Relaxed structures: CrB2

In CrB2, every Cr atom was replaced by Ti or V. Each began in the structure of CrB2, and the atoms and the lattice relaxed within its symmetry.

CrB2 (P6/mmm), spin-polarized, relaxed in LAK (VASP):
{"group": "P6/mmm", "cell": {"a": 2.994, "c": 3.117}, "sites": [["B", "2d", "1/3", "2/3", 0.5], ["Cr", "1a", 0, 0, 0]]}

TiB2 (P6/mmm), relaxed in LAK (VASP):
{"group": "P6/mmm", "cell": {"a": 3.036, "c": 3.256}, "sites": [["B", "2d", "1/3", "2/3", 0.5], ["Ti", "1a", 0, 0, 0]]}

TiB2 (P6/mmm), relaxed in TM (VASP):
{"group": "P6/mmm", "cell": {"a": 3.022, "c": 3.201}, "sites": [["B", "2d", "1/3", "2/3", 0.5], ["Ti", "1a", 0, 0, 0]]}

VB2 (P6/mmm), relaxed in LDA (our DFT code):
{"group": "P6/mmm", "cell": {"a": 2.958, "c": 2.963}, "sites": [["B", "2d", "1/3", "2/3", 0.5], ["V", "1a", 0, 0, 0]]}

VB2 (P6/mmm), relaxed in LAK (VASP):
{"group": "P6/mmm", "cell": {"a": 2.998, "c": 3.048}, "sites": [["B", "2d", "1/3", "2/3", 0.5], ["V", "1a", 0, 0, 0]]}

VB2 (P6/mmm), relaxed in TM (VASP):
{"group": "P6/mmm", "cell": {"a": 2.984, "c": 3.002}, "sites": [["B", "2d", "1/3", "2/3", 0.5], ["V", "1a", 0, 0, 0]]}

TiB2 (P6/mmm), held on the lattice of CrB2, relaxed in r2SCAN (our DFT code):
{"group": "P6/mmm", "cell": {"a": 2.981, "c": 3.056}, "sites": [["B", "2d", "1/3", "2/3", 0.5], ["Ti", "1a", 0, 0, 0]]}

TiB2 (P6/mmm), held on the lattice of CrB2, relaxed in PBEsol (VASP):
{"group": "P6/mmm", "cell": {"a": 2.961, "c": 2.913}, "sites": [["B", "2d", "1/3", "2/3", 0.5], ["Ti", "1a", 0, 0, 0]]}

TiB2 (P6/mmm), held on the lattice of CrB2, relaxed in LAK (VASP):
{"group": "P6/mmm", "cell": {"a": 2.994, "c": 3.117}, "sites": [["B", "2d", "1/3", "2/3", 0.5], ["Ti", "1a", 0, 0, 0]]}

TiB2 (P6/mmm), held on the lattice of CrB2, relaxed in TM (VASP):
{"group": "P6/mmm", "cell": {"a": 2.959, "c": 3.001}, "sites": [["B", "2d", "1/3", "2/3", 0.5], ["Ti", "1a", 0, 0, 0]]}

TiB2 (P6/mmm), held on the lattice of CrB2, relaxed in HSE06 (our DFT code):
{"group": "P6/mmm", "cell": {"a": 2.984, "c": 3.092}, "sites": [["B", "2d", "1/3", "2/3", 0.5], ["Ti", "1a", 0, 0, 0]]}

TiB2 (P6/mmm), held on the lattice of CrB2, relaxed in LDA (SIESTA):
{"group": "P6/mmm", "cell": {"a": 2.962, "c": 2.818}, "sites": [["B", "2d", "1/3", "2/3", 0.5], ["Ti", "1a", 0, 0, 0]]}
